Computed properties of Sn3Ge4S3Se4 (R3m)

The starting structure is that of GeSe (Fm-3m), with 3/7 of the Ge replaced by Sn and 3/7 of the Se replaced by S in one ordered arrangement.

The geometry is from PBEsol (our DFT code, 420 eV cutoff) under symmetry constraints. Values from the machine-learned potential SevenNet-l3i5, r2SCAN (our DFT code) and LDA (VASP) follow a separate relaxation.

Computing times, on virtual CPUs of a shared AMD EPYC server
Method | k-points | One run
PBEsol (our DFT code) | 9×9×9 | 2.7 min on 2 CPUs
LDA (VASP) | 9×9×9 | not given
r2SCAN (our DFT code) | 9×9×9 | 2.7 min on 2 CPUs
HSE06 (our DFT code) | 5×5×5 | 69 s on 8 CPUs
SevenNet-l3i5 | n/a | under 1 s on 1 CPU
One run is the wall time to compute the 14-atom cell from scratch, at fixed geometry with those k-points, plus any analysis of its bands, orbitals and charges, which differs between methods.

The formation energy's elemental references include the S8 molecule.

The crystal is trigonal, R3m (No. 160, hexagonal axes), with a = 3.962 Å, c = 69.478 Å. Its sites are S 3a (0, 0, 0.2215), 3a (0, 0, 0.0655), 3a (0, 0, 0.3566); Ge 3a (0, 0, 0.9997), 3a (0, 0, 0.2866), 3a (0, 0, 0.5737), 3a (0, 0, 0.7087); Se 3a (0, 0, 0.6453), 3a (0, 0, 0.9323), 3a (0, 0, 0.5033), 3a (0, 0, 0.7831); Sn 3a (0, 0, 0.8613), 3a (0, 0, 0.1411), 3a (0, 0, 0.4212).

Property | Method and value
Formation energy (eV/atom) | PBEsol gives −0.327, SevenNet-l3i5 gives −0.296, r2SCAN gives −0.257, LDA gives −0.362
Volume per atom (Å³) | PBEsol gives 22.49, SevenNet-l3i5 gives 24.64, r2SCAN gives 24.73, LDA gives 22.00
Bulk modulus (GPa) | SevenNet-l3i5 gives 34

It has no band gap in PBEsol. Local-orbital BLYP in the program SIESTA disagrees on the band gap, giving 0.50 eV. The hybrid PBE0-1/3+SOC in our DFT code has no result, as its relaxation didn't settle in 14 steps.

At 0 K, SevenNet-l3i5 finds no imaginary vibration in a supercell of 56 atoms.